Relaxed structures: TaNbN2

One point defect at a time was put into TaNbN2: Ta-on-Nb antisite; Ta vacancy; Nb-on-Ta antisite. The perfect cell has 32 atoms. Its lattice was held, and the atoms relaxed.

A neutral Ta-on-Nb antisite in TaNbN2 (Pmm2), 32-atom cell, relaxed in PBE (VASP):
{"group": "Fmm2", "cell": {"a": 11.563, "b": 11.828, "c": 10.239}, "sites": [["N", "8d", 0.1247, 0, 0.8341], ["N", "8d", 0.125, 0, 0.335], ["N", "16e", 0.1247, 0.1242, 0.5821], ["N", "16e", 0.125, 0.125, 0.0815], ["N", "16e", 0.1251, 0.2499, 0.3352], ["Nb", "4a", 0, 0, 0.166], ["Nb", "8b", 0.25, 0.25, 0.1663], ["Nb", "8c", 0, 0.2499, 0.1665], ["Nb", "8d", 0.2496, 0, 0.1661], ["Ta", "4a", 0, 0, 0.6662], ["Ta", "8c", 0, 0.1248, 0.4169], ["Ta", "8c", 0, 0.1253, 0.9171], ["Ta", "16e", 0.25, 0.125, 0.4171]]}

A neutral Nb-on-Ta antisite in TaNbN2 (Pmm2), 32-atom cell, relaxed in PBE (VASP):
{"group": "Fmm2", "cell": {"a": 11.563, "b": 11.828, "c": 10.239}, "sites": [["N", "8d", 0.125, 0, 0.9566], ["N", "8d", 0.1253, 0, 0.4575], ["N", "16e", 0.1249, 0.2499, 0.4565], ["N", "16e", 0.125, 0.1249, 0.7102], ["N", "16e", 0.1253, 0.1257, 0.2096], ["Nb", "4a", 0, 0, 0.2921], ["Nb", "8c", 0, 0.1247, 0.5412], ["Nb", "8c", 0, 0.1252, 0.0413], ["Nb", "16e", 0.25, 0.125, 0.0412], ["Ta", "4a", 0, 0, 0.7923], ["Ta", "8b", 0.25, 0.25, 0.2921], ["Ta", "8c", 0, 0.2499, 0.2918], ["Ta", "8d", 0.2496, 0, 0.2922]]}
